Relaxed structures: Hg3SeTe2

In Hg3SeTe2, every Hg atom was replaced by Zn or Cd. Each began in the structure of Hg3SeTe2, and the atoms and the lattice relaxed within its symmetry.

Hg3SeTe2 (Imm2), relaxed in PBE (VASP):
{"group": "Imm2", "cell": {"a": 4.625, "b": 13.864, "c": 6.507}, "sites": [["Hg", "2a", 0, 0, 0.0149], ["Hg", "4d", 0, 0.341, 0.9921], ["Se", "2b", 0, 0.5, 0.7476], ["Te", "4d", 0, 0.1661, 0.7517]]}

Hg3SeTe2 (Imm2), relaxed in LDA (CP2K):
{"group": "Imm2", "cell": {"a": 4.494, "b": 13.478, "c": 6.321}, "sites": [["Hg", "2a", 0, 0, 0.9819], ["Hg", "4d", 0, 0.3414, 0.0094], ["Se", "2b", 0, 0.5, 0.2533], ["Te", "4d", 0, 0.1658, 0.248]]}

Zn3SeTe2 (Imm2), relaxed in PBE (VASP):
{"group": "Imm2", "cell": {"a": 4.274, "b": 12.804, "c": 6.019}, "sites": [["Se", "2b", 0, 0.5, 0.2519], ["Te", "4d", 0, 0.1654, 0.2488], ["Zn", "2a", 0, 0, 0.9794], ["Zn", "4d", 0, 0.3419, 0.0106]]}

Zn3SeTe2 (Imm2), relaxed in LDA (CP2K):
{"group": "Imm2", "cell": {"a": 4.166, "b": 12.481, "c": 5.864}, "sites": [["Se", "2b", 0, 0.5, 0.7475], ["Te", "4d", 0, 0.1653, 0.7514], ["Zn", "2a", 0, 0, 0.0223], ["Zn", "4d", 0, 0.3422, 0.9887]]}

Cd3SeTe2 (Imm2), relaxed in PBE (VASP):
{"group": "Imm2", "cell": {"a": 4.587, "b": 13.754, "c": 6.465}, "sites": [["Cd", "2a", 0, 0, 0.9809], ["Cd", "4d", 0, 0.3412, 0.0097], ["Se", "2b", 0, 0.5, 0.2529], ["Te", "4d", 0, 0.1655, 0.2484]]}

Cd3SeTe2 (Imm2), held on the lattice of Hg3SeTe2, relaxed in PBE (VASP):
{"group": "Imm2", "cell": {"a": 4.625, "b": 13.864, "c": 6.507}, "sites": [["Cd", "2a", 0, 0, 0.9812], ["Cd", "4d", 0, 0.3412, 0.0096], ["Se", "2b", 0, 0.5, 0.2526], ["Te", "4d", 0, 0.1655, 0.2485]]}

Cd3SeTe2 (Imm2), held on the lattice of Hg3SeTe2, relaxed in LDA (CP2K):
{"group": "Imm2", "cell": {"a": 4.494, "b": 13.478, "c": 6.322}, "sites": [["Cd", "2a", 0, 0, 0.9799], ["Cd", "4d", 0, 0.3415, 0.0102], ["Se", "2b", 0, 0.5, 0.2533], ["Te", "4d", 0, 0.1655, 0.2482]]}
